Relaxed structures: La2NiP2

Biaxial strain was applied to La2NiP2 in the (100) plane. Positive strain is tensile. Indices refer to the conventional cell of the ordered crystal (I4/mmm). The atoms and the rest of the lattice relaxed, so that the only stress is the imposed one.

La2NiP2 (I4/mmm), relaxed in r2SCAN-L (VASP):
{"group": "I4/mmm", "cell": {"a": 4.2, "c": 13.981}, "sites": [["La", "4e", 0, 0, 0.3576], ["Ni", "2a", 0, 0, 0], ["P", "4e", 0, 0, 0.1532]]}

La2NiP2 (I4/mmm), relaxed in HSE12s (our DFT code):
{"group": "I4/mmm", "cell": {"a": 4.212, "c": 14.082}, "sites": [["La", "4e", 0, 0, 0.3548], ["Ni", "2a", 0, 0, 0], ["P", "4e", 0, 0, 0.1518]]}

La2NiP2 (I4/mmm), relaxed in LDA (CP2K):
{"group": "I4/mmm", "cell": {"a": 4.142, "c": 13.584}, "sites": [["La", "4e", 0, 0, 0.3603], ["Ni", "2a", 0, 0, 0], ["P", "4e", 0, 0, 0.1541]]}

La2NiP2 (I4/mmm), -1.5% biaxial strain in the (100) plane, relaxed in r2SCAN (our DFT code):
{"group": "Immm", "cell": {"a": 4.158, "b": 4.257, "c": 13.746}, "sites": [["La", "4i", 0, 0, 0.3591], ["Ni", "2a", 0, 0, 0], ["P", "4i", 0, 0, 0.1537]]}

La2NiP2 (I4/mmm), -1.5% biaxial strain in the (100) plane, relaxed in PBEsol (our DFT code):
{"group": "Immm", "cell": {"a": 4.092, "b": 4.191, "c": 13.508}, "sites": [["La", "4i", 0, 0, 0.3616], ["Ni", "2a", 0, 0, 0], ["P", "4i", 0, 0, 0.1559]]}

La2NiP2 (I4/mmm), -1.5% biaxial strain in the (100) plane, relaxed in r2SCAN-L (VASP):
{"group": "Immm", "cell": {"a": 4.138, "b": 4.238, "c": 13.769}, "sites": [["La", "4i", 0, 0, 0.3588], ["Ni", "2a", 0, 0, 0], ["P", "4i", 0, 0, 0.1544]]}

La2NiP2 (I4/mmm), -1.5% biaxial strain in the (100) plane, relaxed in HSE06 (our DFT code):
{"group": "Immm", "cell": {"a": 4.144, "b": 4.24, "c": 13.836}, "sites": [["La", "4i", 0, 0, 0.357], ["Ni", "2a", 0, 0, 0], ["P", "4i", 0, 0, 0.1534]]}

La2NiP2 (I4/mmm), +1.5% biaxial strain in the (100) plane, relaxed in r2SCAN (our DFT code):
{"group": "Immm", "cell": {"a": 4.187, "b": 4.284, "c": 14.164}, "sites": [["La", "4i", 0, 0, 0.3557], ["Ni", "2a", 0, 0, 0], ["P", "4i", 0, 0, 0.1513]]}

La2NiP2 (I4/mmm), +1.5% biaxial strain in the (100) plane, relaxed in PBEsol (our DFT code):
{"group": "Immm", "cell": {"a": 4.12, "b": 4.217, "c": 13.919}, "sites": [["La", "4i", 0, 0, 0.3579], ["Ni", "2a", 0, 0, 0], ["P", "4i", 0, 0, 0.1533]]}

La2NiP2 (I4/mmm), +1.5% biaxial strain in the (100) plane, relaxed in r2SCAN-L (VASP):
{"group": "Immm", "cell": {"a": 4.17, "b": 4.264, "c": 14.189}, "sites": [["La", "4i", 0, 0, 0.3555], ["Ni", "2a", 0, 0, 0], ["P", "4i", 0, 0, 0.1521]]}

La2NiP2 (I4/mmm), +1.5% biaxial strain in the (100) plane, relaxed in HSE06 (our DFT code):
{"group": "Immm", "cell": {"a": 4.176, "b": 4.27, "c": 14.257}, "sites": [["La", "4i", 0, 0, 0.3537], ["Ni", "2a", 0, 0, 0], ["P", "4i", 0, 0, 0.1512]]}

La2NiP2 (I4/mmm), +3% biaxial strain in the (100) plane, relaxed in r2SCAN (our DFT code):
{"group": "Immm", "cell": {"a": 4.154, "b": 4.348, "c": 14.374}, "sites": [["La", "4i", 0, 0, 0.3542], ["Ni", "2a", 0, 0, 0], ["P", "4i", 0, 0, 0.1501]]}

La2NiP2 (I4/mmm), +3% biaxial strain in the (100) plane, relaxed in PBEsol (our DFT code):
{"group": "Immm", "cell": {"a": 4.085, "b": 4.279, "c": 14.125}, "sites": [["La", "4i", 0, 0, 0.3561], ["Ni", "2a", 0, 0, 0], ["P", "4i", 0, 0, 0.152]]}

La2NiP2 (I4/mmm), +3% biaxial strain in the (100) plane, relaxed in r2SCAN-L (VASP):
{"group": "Immm", "cell": {"a": 4.135, "b": 4.327, "c": 14.399}, "sites": [["La", "4i", 0, 0, 0.3541], ["Ni", "2a", 0, 0, 0], ["P", "4i", 0, 0, 0.151]]}

La2NiP2 (I4/mmm), +3% biaxial strain in the (100) plane, relaxed in HSE06 (our DFT code):
{"group": "Immm", "cell": {"a": 4.146, "b": 4.333, "c": 14.468}, "sites": [["La", "4i", 0, 0, 0.3521], ["Ni", "2a", 0, 0, 0], ["P", "4i", 0, 0, 0.1502]]}

La2NiP2 (I4/mmm), +3% biaxial strain in the (100) plane, relaxed in HSE12s (our DFT code):
{"group": "Immm", "cell": {"a": 4.152, "b": 4.339, "c": 14.504}, "sites": [["La", "4i", 0, 0, 0.3517], ["Ni", "2a", 0, 0, 0], ["P", "4i", 0, 0, 0.1499]]}

La2NiP2 (I4/mmm), +3% biaxial strain in the (100) plane, relaxed in LDA (CP2K):
{"group": "Immm", "cell": {"a": 4.071, "b": 4.266, "c": 13.992}, "sites": [["La", "4i", 0, 0, 0.3566], ["Ni", "2a", 0, 0, 0], ["P", "4i", 0, 0, 0.1516]]}

La2NiP2 (I4/mmm), +3% biaxial strain in the (100) plane, other dimensions held, relaxed in r2SCAN (our DFT code):
{"group": "Immm", "cell": {"a": 4.221, "b": 4.348, "c": 14.374}, "sites": [["La", "4i", 0, 0, 0.3536], ["Ni", "2a", 0, 0, 0], ["P", "4i", 0, 0, 0.1501]]}

La2NiP2 (I4/mmm), +3% biaxial strain in the (100) plane, other dimensions held, relaxed in PBEsol (our DFT code):
{"group": "Immm", "cell": {"a": 4.155, "b": 4.279, "c": 14.125}, "sites": [["La", "4i", 0, 0, 0.3556], ["Ni", "2a", 0, 0, 0], ["P", "4i", 0, 0, 0.152]]}

La2NiP2 (I4/mmm), +3% biaxial strain in the (100) plane, other dimensions held, relaxed in HSE06 (our DFT code):
{"group": "Immm", "cell": {"a": 4.207, "b": 4.333, "c": 14.468}, "sites": [["La", "4i", 0, 0, 0.3516], ["Ni", "2a", 0, 0, 0], ["P", "4i", 0, 0, 0.1502]]}
